Relaxed structures: SnTe

Hydrostatic pressure was applied to SnTe. The atoms and the lattice relaxed at each pressure.

SnTe (Fm-3m), at 0.5 GPa, relaxed in r2SCAN (GPAW):
{"group": "Fm-3m", "cell": {"a": 6.334}, "sites": [["Sn", "4a", 0, 0, 0], ["Te", "4b", 0, 0, 0.5]]}

SnTe (Fm-3m), at 1 GPa, relaxed in r2SCAN (GPAW):
{"group": "Fm-3m", "cell": {"a": 6.312}, "sites": [["Sn", "4a", 0, 0, 0], ["Te", "4b", 0, 0, 0.5]]}

SnTe (Fm-3m), at 2 GPa, relaxed in r2SCAN (GPAW):
{"group": "Fm-3m", "cell": {"a": 6.271}, "sites": [["Sn", "4a", 0, 0, 0], ["Te", "4b", 0, 0, 0.5]]}
